Relaxed structures: TiRhCoAl

In TiRhCoAl, every Rh atom was replaced by Ni or Ag. Each began in the structure of TiRhCoAl, and the atoms and the lattice relaxed within its symmetry.

TiRhCoAl (P4mm), relaxed in PBE (VASP):
{"group": "P4mm", "cell": {"a": 3.035, "c": 5.812}, "sites": [["Al", "1a", 0, 0, 0.0097], ["Co", "1b", 0.5, 0.5, 0.2529], ["Rh", "1b", 0.5, 0.5, 0.7535], ["Ti", "1a", 0, 0, 0.484]]}

TiNiCoAl (P4mm), held on the lattice of TiRhCoAl, spin-polarized, relaxed in PBE (VASP):
{"group": "P4mm", "cell": {"a": 3.035, "c": 5.812}, "sites": [["Al", "1a", 0, 0, 0.9994], ["Co", "1b", 0.5, 0.5, 0.2566], ["Ni", "1b", 0.5, 0.5, 0.7496], ["Ti", "1a", 0, 0, 0.4944]]}
